Computed properties of IrGe (P63mc)

This crystal was derived from IrGe (Pnma) by relaxing it anew from the wurtzite structure.

The geometry is from r2SCAN (our DFT code, 500 eV cutoff) under symmetry constraints. Single-point runs followed with RPA@r2SCAN (VASP). Values from the hybrid HSE06 (our DFT code) and PBEsol (GPAW) follow a separate relaxation.

Computing times, on virtual CPUs of a shared AMD EPYC server
Method | k-points | One run
r2SCAN (our DFT code) | 11×11×6 | 34 s on 1 CPU
r2SCAN (GPAW) | 11×11×6 | not given
PBEsol (GPAW) | 11×11×6 | not given
MVS (VASP) | 11×11×6 | not given
HSE06 (our DFT code) | 9×9×5 | 42 s on 4 CPUs
HSEsol (our DFT code) | 9×9×5 | 42 s on 4 CPUs
RPA@r2SCAN (VASP) | n/a | not given
One run is the wall time to compute the 4-atom cell from scratch, at fixed geometry with those k-points, plus any analysis of its bands, orbitals and charges, which differs between methods. The RPA's time for a cell covers about twenty starts of its program, on the primitive cell and several k-meshes, which count as one run.

A machine-learned potential finds that this structure, once disturbed, distorts and gains at least 341 meV per atom. The RPA's numerical error is about 5 meV per atom in a crystal with a clear gap and 15 in one without, or at times three times that, so it doesn't resolve smaller differences. The Fermi velocity is from interpolated bands, which at times puts it 10 to 20% too low. HSE06 tends to make a metal's bands too wide and its moments too large, so a GGA is often nearer to measurement. The density of states is a broadened average over interpolated bands, and can be 20% or more from the value at the Fermi level itself.

The crystal is hexagonal (P63mc). Its primitive cell in POSCAR format:
IrGe
1.0
3.8745 0 0
-1.9373 3.3554 0
0 0 6.3646
Ir Ge
2 2
Direct
0.3333 0.6667 0.0007
0.6667 0.3333 0.5007
0.3333 0.6667 0.3753
0.6667 0.3333 0.8753

Property | r2SCAN | HSE06 | PBEsol | RPA@r2SCAN
Formation energy (eV/atom) | 0.195 | 0.208 | 0.316 | 0.349
Volume per atom (Å³) | 20.69 | 20.56 | 20.53 | n/a
Density of states at E_F (states/eV per atom) | 0.51 | 0.34 | 0.55 | n/a
Highest phonon at Γ (cm⁻¹) | n/a | 271 | n/a | n/a
Mean Fermi velocity (10⁵ m/s) | 6.0 | 7.8 | 5.6 | n/a

It has no band gap in r2SCAN. It has none in HSE06 or HSEsol either.

A sample of this composition has been made, with a cell that fits Pnma (Hirai et al., 2013).

At 0 K, HSE06 finds it unstable, with imaginary vibration at the zone centre (down to 31i cm⁻¹). In r2SCAN another structure, of space group Pnma, lies 526 meV/atom lower. In RPA@r2SCAN (VASP), at the r2SCAN geometry, another structure, of space group Pnma, lies 664 meV/atom lower.